Relaxed structures: Ca3SiO

In Ca3SiO, one Si atom in 6 was replaced by S or Se. All runs used one cell of 30 atoms, in which the atoms and the lattice relaxed.

Ca3SiO (Imma), relaxed in optPBE-vdW (VASP):
{"group": "Imma", "cell": {"a": 6.665, "b": 9.433, "c": 6.702}, "sites": [["Ca", "4e", 0, 0.25, 0.9542], ["Ca", "8g", 0.25, 0.0234, 0.25], ["O", "4a", 0, 0, 0], ["Si", "4e", 0, 0.25, 0.4985]]}

Ca3SiO (Imma), relaxed in r2SCAN+rVV10+SOC (our DFT code):
{"group": "Imma", "cell": {"a": 6.616, "b": 9.36, "c": 6.638}, "sites": [["Ca", "4e", 0, 0.25, 0.0341], ["Ca", "8g", 0.25, 0.0173, 0.75], ["O", "4a", 0, 0, 0], ["Si", "4e", 0, 0.25, 0.5006]]}

S substituting for Si in Ca3SiO (Imma), 1 in 6, relaxed in r2SCAN (our DFT code):
{"group": "Imm2", "cell": {"a": 9.381, "b": 19.863, "c": 6.646}, "sites": [["Ca", "2a", 0, 0, 0.1848], ["Ca", "2b", 0, 0.5, 0.7961], ["Ca", "4d", 0, 0.1707, 0.7943], ["Ca", "4d", 0, 0.3327, 0.2074], ["Ca", "8e", 0.219, 0.413, 0.5102], ["Ca", "8e", 0.2286, 0.2477, 0.4929], ["Ca", "8e", 0.2295, 0.0832, 0.5011], ["O", "4c", 0.2461, 0, 0.2496], ["O", "8e", 0.2483, 0.1655, 0.7504], ["S", "2a", 0, 0, 0.7392], ["Si", "2b", 0, 0.5, 0.2555], ["Si", "4d", 0, 0.1621, 0.2498], ["Si", "4d", 0, 0.3319, 0.7518]]}

S substituting for Si in Ca3SiO (Imma), 1 in 6, relaxed in PBEsol (our DFT code):
{"group": "Imm2", "cell": {"a": 9.296, "b": 19.712, "c": 6.602}, "sites": [["Ca", "2a", 0, 0, 0.1843], ["Ca", "2b", 0, 0.5, 0.798], ["Ca", "4d", 0, 0.1705, 0.7956], ["Ca", "4d", 0, 0.3328, 0.2058], ["Ca", "8e", 0.2188, 0.4133, 0.5096], ["Ca", "8e", 0.2278, 0.2478, 0.4932], ["Ca", "8e", 0.228, 0.0832, 0.5012], ["O", "4c", 0.2462, 0, 0.2497], ["O", "8e", 0.2483, 0.1654, 0.7504], ["S", "2a", 0, 0, 0.7392], ["Si", "2b", 0, 0.5, 0.256], ["Si", "4d", 0, 0.1626, 0.25], ["Si", "4d", 0, 0.3319, 0.7514]]}

S substituting for Si in Ca3SiO (Imma), 1 in 6, relaxed in optPBE-vdW (VASP):
{"group": "Imm2", "cell": {"a": 9.419, "b": 19.987, "c": 6.694}, "sites": [["Ca", "2a", 0, 0, 0.1772], ["Ca", "2b", 0, 0.5, 0.8041], ["Ca", "4d", 0, 0.1714, 0.8023], ["Ca", "4d", 0, 0.3331, 0.2], ["Ca", "8e", 0.2155, 0.4128, 0.5112], ["Ca", "8e", 0.2243, 0.2471, 0.4909], ["Ca", "8e", 0.2246, 0.083, 0.5021], ["O", "4c", 0.246, 0, 0.2498], ["O", "8e", 0.2483, 0.1655, 0.7504], ["S", "2a", 0, 0, 0.7354], ["Si", "2b", 0, 0.5, 0.2572], ["Si", "4d", 0, 0.162, 0.2506], ["Si", "4d", 0, 0.3315, 0.7511]]}

S substituting for Si in Ca3SiO (Imma), 1 in 6, relaxed in r2SCAN+rVV10+SOC (our DFT code):
{"group": "Imm2", "cell": {"a": 9.351, "b": 19.796, "c": 6.626}, "sites": [["Ca", "2a", 0, 0, 0.2059], ["Ca", "2b", 0, 0.5, 0.8129], ["Ca", "4d", 0, 0.1675, 0.7907], ["Ca", "4d", 0, 0.3297, 0.2079], ["Ca", "8e", 0.2201, 0.0867, 0.4905], ["Ca", "8e", 0.2297, 0.2521, 0.5063], ["Ca", "8e", 0.2307, 0.4167, 0.4992], ["O", "4c", 0.2462, 0.5, 0.7506], ["O", "8e", 0.2483, 0.3346, 0.2496], ["S", "2b", 0, 0.5, 0.2586], ["Si", "2a", 0, 0, 0.7452], ["Si", "4d", 0, 0.168, 0.2481], ["Si", "4d", 0, 0.3377, 0.7504]]}

S substituting for Si in Ca3SiO (Imma), 1 in 6, relaxed in HSE06 (our DFT code):
{"group": "Imm2", "cell": {"a": 9.382, "b": 19.919, "c": 6.656}, "sites": [["Ca", "2a", 0, 0, 0.1839], ["Ca", "2b", 0, 0.5, 0.7974], ["Ca", "4d", 0, 0.1709, 0.7954], ["Ca", "4d", 0, 0.3325, 0.2063], ["Ca", "8e", 0.2184, 0.4129, 0.5108], ["Ca", "8e", 0.2279, 0.2475, 0.4925], ["Ca", "8e", 0.2289, 0.0831, 0.5018], ["O", "4c", 0.2461, 0, 0.25], ["O", "8e", 0.2483, 0.1654, 0.7504], ["S", "2a", 0, 0, 0.7338], ["Si", "2b", 0, 0.5, 0.2565], ["Si", "4d", 0, 0.1621, 0.2501], ["Si", "4d", 0, 0.3317, 0.7514]]}

Se substituting for Si in Ca3SiO (Imma), 1 in 6, relaxed in r2SCAN (our DFT code):
{"group": "Imm2", "cell": {"a": 9.399, "b": 19.884, "c": 6.656}, "sites": [["Ca", "2a", 0, 0, 0.2126], ["Ca", "2b", 0, 0.5, 0.7907], ["Ca", "4d", 0, 0.1692, 0.7857], ["Ca", "4d", 0, 0.33, 0.2129], ["Ca", "8e", 0.223, 0.0856, 0.495], ["Ca", "8e", 0.2313, 0.2504, 0.5007], ["Ca", "8e", 0.2391, 0.4147, 0.5047], ["O", "4c", 0.2477, 0.5, 0.7509], ["O", "8e", 0.2488, 0.3342, 0.2495], ["Se", "2b", 0, 0.5, 0.2546], ["Si", "2a", 0, 0, 0.748], ["Si", "4d", 0, 0.1671, 0.248], ["Si", "4d", 0, 0.3368, 0.7498]]}

Se substituting for Si in Ca3SiO (Imma), 1 in 6, relaxed in PBEsol (our DFT code):
{"group": "Imm2", "cell": {"a": 9.313, "b": 19.71, "c": 6.614}, "sites": [["Ca", "2a", 0, 0, 0.2119], ["Ca", "2b", 0, 0.5, 0.7865], ["Ca", "4d", 0, 0.1697, 0.7859], ["Ca", "4d", 0, 0.331, 0.2152], ["Ca", "8e", 0.2241, 0.4148, 0.5038], ["Ca", "8e", 0.232, 0.25, 0.5007], ["Ca", "8e", 0.2391, 0.0853, 0.4948], ["O", "4c", 0.248, 0, 0.249], ["O", "8e", 0.2487, 0.1658, 0.7505], ["Se", "2a", 0, 0, 0.7472], ["Si", "2b", 0, 0.5, 0.2517], ["Si", "4d", 0, 0.1638, 0.2496], ["Si", "4d", 0, 0.333, 0.7521]]}

Se substituting for Si in Ca3SiO (Imma), 1 in 6, relaxed in optPBE-vdW (VASP):
{"group": "Imm2", "cell": {"a": 9.441, "b": 19.995, "c": 6.709}, "sites": [["Ca", "2a", 0, 0, 0.2029], ["Ca", "2b", 0, 0.5, 0.7987], ["Ca", "4d", 0, 0.1691, 0.7949], ["Ca", "4d", 0, 0.3298, 0.2032], ["Ca", "8e", 0.2183, 0.0855, 0.4955], ["Ca", "8e", 0.2262, 0.2503, 0.5003], ["Ca", "8e", 0.2341, 0.4146, 0.5053], ["O", "4c", 0.2478, 0.5, 0.7512], ["O", "8e", 0.2488, 0.3342, 0.2494], ["Se", "2b", 0, 0.5, 0.2566], ["Si", "2a", 0, 0, 0.7471], ["Si", "4d", 0, 0.1671, 0.2482], ["Si", "4d", 0, 0.3365, 0.7489]]}

Se substituting for Si in Ca3SiO (Imma), 1 in 6, relaxed in r2SCAN+rVV10+SOC (our DFT code):
{"group": "Imm2", "cell": {"a": 9.368, "b": 19.817, "c": 6.635}, "sites": [["Ca", "2a", 0, 0, 0.2117], ["Ca", "2b", 0, 0.5, 0.785], ["Ca", "4d", 0, 0.1698, 0.7846], ["Ca", "4d", 0, 0.3308, 0.2166], ["Ca", "8e", 0.2244, 0.4145, 0.5048], ["Ca", "8e", 0.2327, 0.2497, 0.4995], ["Ca", "8e", 0.2402, 0.0852, 0.4954], ["O", "4c", 0.2477, 0, 0.2491], ["O", "8e", 0.2488, 0.1658, 0.7505], ["Se", "2a", 0, 0, 0.7459], ["Si", "2b", 0, 0.5, 0.2516], ["Si", "4d", 0, 0.1633, 0.25], ["Si", "4d", 0, 0.3329, 0.752]]}

Se substituting for Si in Ca3SiO (Imma), 1 in 6, relaxed in HSE06 (our DFT code):
{"group": "Imm2", "cell": {"a": 9.405, "b": 19.932, "c": 6.66}, "sites": [["Ca", "2a", 0, 0, 0.209], ["Ca", "2b", 0, 0.5, 0.7876], ["Ca", "4d", 0, 0.17, 0.7873], ["Ca", "4d", 0, 0.3307, 0.214], ["Ca", "8e", 0.2227, 0.4143, 0.5051], ["Ca", "8e", 0.2311, 0.2497, 0.4996], ["Ca", "8e", 0.2391, 0.0853, 0.4955], ["O", "4c", 0.2477, 0, 0.2492], ["O", "8e", 0.2489, 0.1658, 0.7505], ["Se", "2a", 0, 0, 0.743], ["Si", "2b", 0, 0.5, 0.2526], ["Si", "4d", 0, 0.1631, 0.2504], ["Si", "4d", 0, 0.3328, 0.7515]]}
